Magnetic moments of LaFe10Ga3C (Fmm2)

The starting structure is Materials Project mp-1223611.

VASP relaxed the atoms and the lattice in PBE, with PBE PAW potentials (C, Fe_pv, Ga_d, La), a 520 eV cutoff, Gaussian smearing of 0.1 eV and 4×4×4 k-points along the computed cell's own vectors. The spins are collinear and spin–orbit coupling is left out, so no moment has an orbital part. An atom's moment is the part within a sphere round it, so the atoms' moments needn't add up to the cell's. In a test, such moments on V to Ni lay typically 0.2 to 0.4 μB from measured ordered moments.

Computing times, on virtual CPUs of a shared server
Method | k-points | Work | Runs | Total CPU time
PBE (VASP) | 4×4×4 | 1 cell of 30 atoms, relaxed | 2 | 4.8 h
A total includes any relaxation, mostly from another method's geometry, and further runs for band edges, spin states, other properties or references, whose cells and meshes can differ.

The PBE formation energy is against the pure elements, each relaxed by the same method, and has no fitted corrections. In a test on known compounds, such values lay typically 0.05 eV per atom from measured enthalpies, and over 0.18 in one case of ten. It doesn't show whether the crystal is stable against other compounds.

The crystal is orthorhombic, Fmm2 (No. 42), with a = 11.759 Å, b = 11.855 Å, c = 11.514 Å. These and the sites are of the conventional cell, and the computed one has 30 atoms.

Element | Site | Position | Spin moment in PBE (μB)
C | 8b | 1/4, 1/4, 0.0008 | −0.14
Fe | 16e | 0.1122, 0.3243, 0.4982 | 1.63
Fe | 16e | 0.1760, 0.1117, 0.4976 | 1.67
Fe | 4a | 0, 0, 0.9981 | 1.60
Fe | 4a | 0, 0, 0.5012 | 1.76
Fe | 8d | 0.3929, 0, 0.1797 | 2.20
Fe | 8c | 0, 0.1079, 0.1718 | 2.19
Fe | 8d | 0.1120, 0, 0.3264 | 2.24
Fe | 8c | 0, 0.3890, 0.3257 | 2.28
Fe | 8d | 0.3195, 0, 0.3845 | 2.55
Ga | 8c | 0, 0.1812, 0.3760 | −0.12
Ga | 8d | 0.1849, 0, 0.1210 | −0.10
Ga | 8c | 0, 0.3163, 0.1213 | −0.11
La | 8b | 1/4, 1/4, 0.2516 | −0.18

Property | Method and value
Net spin moment of the 30-atom cell | PBE gives 37.08 μB
Formation energy | PBE gives −0.167 eV/atom
Volume | PBE gives 13.38 Å³ per atom

In PBE the state given has parallel spins, and no gap or one of under 0.1 eV. Its spins started with sizes of 3 μB on Fe. The crystal was relaxed from a start with parallel spins. No other order was tried, so the true one is left open. The relaxation kept the symmetry of the atoms and their starting spins. Any distortions of under 0.02 Å were then averaged out.